Relaxed structures: CuMnSb

A uniaxial stress strained CuMnSb along [100]. Positive strain is tensile. Indices refer to the conventional cell of the ordered crystal (I-4m2). The atoms and the rest of the lattice relaxed, so that the only stress is the imposed one.

CuMnSb (I-4m2), -1.5% uniaxial strain along [100], spin-polarized, relaxed in PBEsol (VASP):
{"group": "Imm2", "cell": {"a": 4.179, "b": 4.249, "c": 5.99}, "sites": [["Cu", "2b", 0, 0.5, 0.75], ["Mn", "2a", 0, 0, 0.5023], ["Sb", "2a", 0, 0, 0.9977]]}

CuMnSb (I-4m2), -3% uniaxial strain along [100], spin-polarized, relaxed in PBEsol (VASP):
{"group": "Imm2", "cell": {"a": 4.115, "b": 4.255, "c": 6.047}, "sites": [["Cu", "2b", 0, 0.5, 0.75], ["Mn", "2a", 0, 0, 0.5051], ["Sb", "2a", 0, 0, 0.9949]]}

CuMnSb (I-4m2), -4.5% uniaxial strain along [100], spin-polarized, relaxed in PBEsol (VASP):
{"group": "Imm2", "cell": {"a": 4.052, "b": 4.261, "c": 6.117}, "sites": [["Cu", "2b", 0, 0.5, 0.7498], ["Mn", "2a", 0, 0, 0.5087], ["Sb", "2a", 0, 0, 0.9915]]}

CuMnSb (I-4m2), -4.5% uniaxial strain along [100], other dimensions held, spin-polarized, relaxed in PBEsol (VASP):
{"group": "Imm2", "cell": {"a": 4.052, "b": 4.243, "c": 5.941}, "sites": [["Cu", "2b", 0, 0.5, 0.7502], ["Mn", "2a", 0, 0, 0.5066], ["Sb", "2a", 0, 0, 0.9932]]}
